Crystal record: LiAgSc2Se3Te (P1)

This crystal was modelled from Cu2Al2Se3Te (C2) by replacing Cu by Li, then replacing 50% of the Li by Ag in an ordered pattern, then replacing Al by Sc.

Method
r2SCAN: meta-GGA DFT (our DFT code), gave the structure
HSE06: hybrid DFT (VASP), at the r2SCAN geometry
PBEsol: plane-wave DFT (our DFT code), relaxed for itself

Computing times, on virtual CPUs of a shared AMD EPYC server
Method | k-points | One run
r2SCAN (our DFT code) | 5×5×5 | 3 min on 1 CPU
PBEsol (our DFT code) | 5×5×5 | 2.2 min on 1 CPU
r2SCAN+SOC (our DFT code) | 5×5×5 | 4.8 min on 2 CPUs
PBE0 (VASP) | 3×3×3 | not given
HSE06 (VASP) | 3×3×3 | not given
One run is the wall time to compute the 8-atom cell from scratch, at fixed geometry with those k-points, plus any analysis of its bands, orbitals and charges, which differs between methods.

Spin-orbit coupling is left out of the properties listed below, though the crystal holds Te.

Properties
Property | r2SCAN | HSE06 | PBEsol
Band gap (eV) | 1.88 | 2.48 | 1.53
Formation energy (eV/atom) | −1.299 | n/a | −1.060
Volume per atom (Å³) | 28.56 | n/a | 27.55
Mean static permittivity | 8.6 | n/a | 9.4
Bulk modulus (GPa) | n/a | n/a | 38
Harmonic-mean electron mass (m_e) | 1.100 | n/a | 1.016

In r2SCAN the gap is indirect; the conduction edge is mainly Sc d. PBE0 typically makes a semiconductor's gap 0.5 eV too wide. The hybrid PBE0 in the program VASP disagrees on the band gap, giving 3.16 eV.

Stability
At 0 K, r2SCAN finds no imaginary vibration at the zone centre.

Structure
Triclinic, P1 (No. 1), with a = 6.112 Å, b = 6.157 Å, c = 7.456 Å, α = 114.2°, β = 114.1°, γ = 90.2°
Sc (0.133, 0.396, 0.738), (0.867, 0.655, 0.260)
Ag (0.606, 0.871, 0.738)
Li (0.398, 0.129, 0.266)
Se (0.497, 0.758, 0.007), (0.235, 0.016, 0.494), (0.757, 0.504, 0.494)
Te (0.007, 0.264, 0.004)

Li has 3 Se at 2.58 to 2.60 and 1 Te at 2.79 Å; Sc has 3 Se at 2.57 to 2.58 and 1 Te at 2.78 Å; Ag has 3 Se at 2.68 to 2.70 and 1 Te at 2.80 Å.